Hexagonal CrCuAs from first principles

CrCuAs was built from CrNiAs (P-62m) by replacing Ni by Cu.

The geometry is from PBE (420 eV cutoff) under symmetry constraints. Single-point runs followed with r2SCAN.

Computing times, on virtual CPUs of a shared Intel Xeon (Granite Rapids) server
Method | k-points | One run
PBE | 6×6×9 | 82 s on 6 CPUs
r2SCAN | 6×6×9 | 4.3 min on 2 CPUs
One run is the wall time to compute the 9-atom cell from scratch, at fixed geometry with those k-points, plus any analysis of its bands, orbitals and charges, which differs between methods.

The density of states is a broadened average over interpolated bands, and can be 20% or more from the value at the Fermi level itself. Bulk CrCuAs was computed with parallel spins. At its relaxed geometry under PBE, the lower of two antiparallel starts ends about 50 meV per magnetic atom lower, so the moment, gap and stability given are not the ground state's.

The crystal is hexagonal (P-62m). Its primitive cell in POSCAR format:
CrCuAs
1.0
-3.1977 -5.5386 0
6.3954 0 0
0 0 3.8671
Cr Cu As
3 3 3
Direct
0.4149 0.4149 0.5
0.5851 0 0.5
0 0.5851 0.5
0.7517 0.7517 0
0 0.2483 0
0.2483 0 0
0.6667 0.3333 0
0.3333 0.6667 0
0 0 0.5

Property | Method and value
Formation energy (eV/atom) | PBE gives 0.085
Spin moment per atom (μB) | PBE gives 1.30, r2SCAN gives 1.33
Volume per atom (Å³) | PBE gives 15.22
Density of states at E_F (states/eV per atom) | PBE gives 0.46, r2SCAN gives 0.26

It has no band gap in PBE, and the states at the Fermi level are mainly Cr d. The machine-learned potential SevenNet-0 has no result, as it relaxes the crystal to another structure.

In PBE it is unstable against its elements.